Crystal record: PtPb4 (Ccce)

The starting structure is that of PtSn4 (Ccce), with Sn replaced by Pb.

VASP relaxed the cell in PBEsol, with PBE PAW potentials (Pt, Pb_d), a 450 eV cutoff, Gaussian smearing of 0.1 eV. A copy was also relaxed with the machine-learned potential MACE-MPA-0.

Computing times, on virtual CPUs of a shared server
Method | k-points | One run
PBEsol (VASP) | 5×5×5 | 3 min on 2 CPUs
MACE-MPA-0 | n/a | under 1 s on 1 CPU
One run is the wall time to compute the 10-atom cell from scratch, at fixed geometry with those k-points, plus any analysis of its bands, orbitals and charges, which differs between methods.

The density of states is a broadened average over interpolated bands, and can be 20% or more from the value at the Fermi level itself.

The crystal is orthorhombic (Ccce). Its primitive cell in POSCAR format:
PtPb4
1.0
3.3376 -6.0614 0
3.3376 6.0614 0
0 0 6.6721
Pt Pb
2 8
Direct
0.5 0.5 0
0 0 0.5
0.9538 0.7075 0.172
0.0461 0.2925 0.172
0.2075 0.4538 0.672
0.7925 0.5462 0.672
0.4538 0.2075 0.328
0.5462 0.7925 0.328
0.2925 0.0461 0.828
0.7075 0.9538 0.828

Property | PBEsol | MACE-MPA-0
Formation energy (eV/atom) | −0.119 | −0.127
Volume per atom (Å³) | 27.00 | 28.62
Bulk modulus (GPa) | 53 | n/a
Density of states at E_F (states/eV per atom) | 0.49 | n/a
Shear modulus (GPa) | 12 | n/a
Highest phonon at Γ (cm⁻¹) | 119 | 97

It has no band gap in PBEsol. With 7×7×6 k-points in place of 5×5×5, PBEsol gives a density of states at E_F of 0.40 states/eV per atom.

At 0 K, PBEsol finds no imaginary vibration at the zone centre, though MACE-MPA-0 finds almost no stiffness against one strain.